Relaxed structures: In2Ga4Te3S3

In In2Ga4Te3S3, a fraction x of the In atoms was replaced by Al. Every composition used one cell of 12 atoms with 2 of these sites, and the atoms and the lattice relaxed.

In2Ga4Te3S3 (Cm), relaxed in HSE06+D3 (VASP):
{"group": "Cm", "cell": {"a": 17.154, "b": 3.924, "c": 10.276, "beta": 106.4}, "sites": [["Ga", "2a", 0.0476, 0.5, 0.1104], ["Ga", "2a", 0.2473, 0, 0.2785], ["Ga", "2a", 0.2544, 0.5, 0.7012], ["Ga", "2a", 0.4193, 0, 0.928], ["In", "2a", 0.1473, 0, 0.4266], ["In", "2a", 0.3652, 0.5, 0.5717], ["S", "2a", 0.0516, 0.5, 0.339], ["S", "2a", 0.1712, 0, 0.6795], ["S", "2a", 0.336, 0.5, 0.9237], ["Te", "2a", 0.1343, 0, 0.042], ["Te", "2a", 0.3513, 0.5, 0.2926], ["Te", "2a", 0.4746, 0, 0.7068]]}

In2Ga4Te3S3 (Cm), relaxed in SCAN+rVV10 (VASP):
{"group": "Cm", "cell": {"a": 16.689, "b": 3.928, "c": 10.129, "beta": 104.39}, "sites": [["Ga", "2a", 0.0452, 0.5, 0.1113], ["Ga", "2a", 0.248, 0, 0.2743], ["Ga", "2a", 0.255, 0.5, 0.7009], ["Ga", "2a", 0.4175, 0, 0.9314], ["In", "2a", 0.1465, 0, 0.4278], ["In", "2a", 0.3696, 0.5, 0.5696], ["S", "2a", 0.0488, 0.5, 0.3432], ["S", "2a", 0.1697, 0, 0.6826], ["S", "2a", 0.3317, 0.5, 0.9259], ["Te", "2a", 0.1348, 0, 0.0391], ["Te", "2a", 0.3547, 0.5, 0.2869], ["Te", "2a", 0.4787, 0, 0.7071]]}

In2Ga4Te3S3 (Cm), relaxed in LDA (SIESTA):
{"group": "Cm", "cell": {"a": 16.175, "b": 3.922, "c": 9.928, "beta": 102.93}, "sites": [["Ga", "2a", 0.0457, 0.5, 0.1114], ["Ga", "2a", 0.2507, 0.5, 0.7024], ["Ga", "2a", 0.2523, 0, 0.271], ["Ga", "2a", 0.416, 0, 0.9317], ["In", "2a", 0.147, 0, 0.4292], ["In", "2a", 0.3697, 0.5, 0.5679], ["S", "2a", 0.0467, 0.5, 0.3477], ["S", "2a", 0.1635, 0, 0.687], ["S", "2a", 0.3276, 0.5, 0.9305], ["Te", "2a", 0.1377, 0, 0.0344], ["Te", "2a", 0.3619, 0.5, 0.2823], ["Te", "2a", 0.4811, 0, 0.7043]]}

AlInGa4Te3S3 (Cm), relaxed in rev-vdW-DF2 (VASP):
{"group": "Cm", "cell": {"a": 16.5, "b": 3.915, "c": 10.064, "beta": 104.61}, "sites": [["Al", "2a", 0.1419, 0, 0.4276], ["Ga", "2a", 0.0459, 0.5, 0.1123], ["Ga", "2a", 0.2476, 0, 0.2906], ["Ga", "2a", 0.2527, 0.5, 0.6879], ["Ga", "2a", 0.4122, 0, 0.9343], ["In", "2a", 0.3751, 0.5, 0.5681], ["S", "2a", 0.0614, 0.5, 0.3559], ["S", "2a", 0.1633, 0, 0.6613], ["S", "2a", 0.3225, 0.5, 0.9224], ["Te", "2a", 0.1368, 0, 0.04], ["Te", "2a", 0.3568, 0.5, 0.2824], ["Te", "2a", 0.4837, 0, 0.7171]]}

AlInGa4Te3S3 (Cm), relaxed in r2SCAN+D3(BJ) (VASP):
{"group": "Cm", "cell": {"a": 16.584, "b": 3.883, "c": 10.081, "beta": 105.55}, "sites": [["Al", "2a", 0.1424, 0, 0.4265], ["Ga", "2a", 0.046, 0.5, 0.1119], ["Ga", "2a", 0.2468, 0, 0.2925], ["Ga", "2a", 0.253, 0.5, 0.6874], ["Ga", "2a", 0.4133, 0, 0.933], ["In", "2a", 0.3731, 0.5, 0.5695], ["S", "2a", 0.063, 0.5, 0.3532], ["S", "2a", 0.1653, 0, 0.6591], ["S", "2a", 0.3253, 0.5, 0.9195], ["Te", "2a", 0.1359, 0, 0.0437], ["Te", "2a", 0.3542, 0.5, 0.2863], ["Te", "2a", 0.4816, 0, 0.7174]]}

AlInGa4Te3S3 (Cm), relaxed in SCAN+rVV10 (VASP):
{"group": "Cm", "cell": {"a": 16.557, "b": 3.887, "c": 10.044, "beta": 105.25}, "sites": [["Al", "2a", 0.1424, 0, 0.4257], ["Ga", "2a", 0.0464, 0.5, 0.1105], ["Ga", "2a", 0.2468, 0, 0.2908], ["Ga", "2a", 0.2536, 0.5, 0.6885], ["Ga", "2a", 0.4126, 0, 0.9351], ["In", "2a", 0.3734, 0.5, 0.5704], ["S", "2a", 0.0633, 0.5, 0.3527], ["S", "2a", 0.1653, 0, 0.6589], ["S", "2a", 0.3243, 0.5, 0.9222], ["Te", "2a", 0.1361, 0, 0.0412], ["Te", "2a", 0.3547, 0.5, 0.2865], ["Te", "2a", 0.4811, 0, 0.7176]]}

AlInGa4Te3S3 (Cm), relaxed in LDA (SIESTA):
{"group": "Cm", "cell": {"a": 16.05, "b": 3.875, "c": 9.844, "beta": 103.84}, "sites": [["Al", "2a", 0.1433, 0, 0.4285], ["Ga", "2a", 0.0456, 0.5, 0.1127], ["Ga", "2a", 0.2504, 0.5, 0.6885], ["Ga", "2a", 0.2505, 0, 0.2877], ["Ga", "2a", 0.4113, 0, 0.9351], ["In", "2a", 0.3745, 0.5, 0.5663], ["S", "2a", 0.0603, 0.5, 0.3581], ["S", "2a", 0.1603, 0, 0.6653], ["S", "2a", 0.3203, 0.5, 0.9252], ["Te", "2a", 0.1381, 0, 0.0378], ["Te", "2a", 0.3613, 0.5, 0.2795], ["Te", "2a", 0.4841, 0, 0.7152]]}

Al2Ga4Te3S3 (Cm), relaxed in rev-vdW-DF2 (VASP):
{"group": "Cm", "cell": {"a": 16.577, "b": 3.879, "c": 9.931, "beta": 105.03}, "sites": [["Al", "2a", 0.1395, 0, 0.4298], ["Al", "2a", 0.3744, 0.5, 0.5703], ["Ga", "2a", 0.0489, 0.5, 0.1076], ["Ga", "2a", 0.2471, 0, 0.2982], ["Ga", "2a", 0.2565, 0.5, 0.6819], ["Ga", "2a", 0.4128, 0, 0.9343], ["S", "2a", 0.0593, 0.5, 0.3529], ["S", "2a", 0.1658, 0, 0.6659], ["S", "2a", 0.3245, 0.5, 0.9233], ["Te", "2a", 0.1408, 0, 0.0386], ["Te", "2a", 0.3576, 0.5, 0.2979], ["Te", "2a", 0.4729, 0, 0.6993]]}

Al2Ga4Te3S3 (Cm), relaxed in r2SCAN+D3(BJ) (VASP):
{"group": "Cm", "cell": {"a": 16.651, "b": 3.849, "c": 9.937, "beta": 105.87}, "sites": [["Al", "2a", 0.14, 0, 0.4285], ["Al", "2a", 0.3728, 0.5, 0.5715], ["Ga", "2a", 0.049, 0.5, 0.1075], ["Ga", "2a", 0.2463, 0, 0.2994], ["Ga", "2a", 0.257, 0.5, 0.6816], ["Ga", "2a", 0.4138, 0, 0.9337], ["S", "2a", 0.0609, 0.5, 0.3506], ["S", "2a", 0.1678, 0, 0.6636], ["S", "2a", 0.3271, 0.5, 0.9211], ["Te", "2a", 0.1396, 0, 0.0415], ["Te", "2a", 0.3551, 0.5, 0.301], ["Te", "2a", 0.4707, 0, 0.7001]]}

Al2Ga4Te3S3 (Cm), relaxed in SCAN+rVV10 (VASP):
{"group": "Cm", "cell": {"a": 16.667, "b": 3.848, "c": 9.948, "beta": 105.76}, "sites": [["Al", "2a", 0.1388, 0, 0.428], ["Al", "2a", 0.3743, 0.5, 0.5716], ["Ga", "2a", 0.0486, 0.5, 0.1061], ["Ga", "2a", 0.2461, 0, 0.301], ["Ga", "2a", 0.2582, 0.5, 0.68], ["Ga", "2a", 0.4133, 0, 0.9341], ["S", "2a", 0.0598, 0.5, 0.3503], ["S", "2a", 0.1687, 0, 0.6634], ["S", "2a", 0.3263, 0.5, 0.9208], ["Te", "2a", 0.1399, 0, 0.0425], ["Te", "2a", 0.3545, 0.5, 0.3007], ["Te", "2a", 0.4715, 0, 0.7014]]}

Al2Ga4Te3S3 (Cm), relaxed in LDA (SIESTA):
{"group": "Cm", "cell": {"a": 16.138, "b": 3.839, "c": 9.731, "beta": 104.41}, "sites": [["Al", "2a", 0.1413, 0, 0.4309], ["Al", "2a", 0.3732, 0.5, 0.568], ["Ga", "2a", 0.0486, 0.5, 0.1081], ["Ga", "2a", 0.2504, 0, 0.2962], ["Ga", "2a", 0.2535, 0.5, 0.6826], ["Ga", "2a", 0.4122, 0, 0.9341], ["S", "2a", 0.0586, 0.5, 0.3548], ["S", "2a", 0.1621, 0, 0.6697], ["S", "2a", 0.3225, 0.5, 0.9256], ["Te", "2a", 0.1424, 0, 0.0375], ["Te", "2a", 0.362, 0.5, 0.2944], ["Te", "2a", 0.4733, 0, 0.698]]}
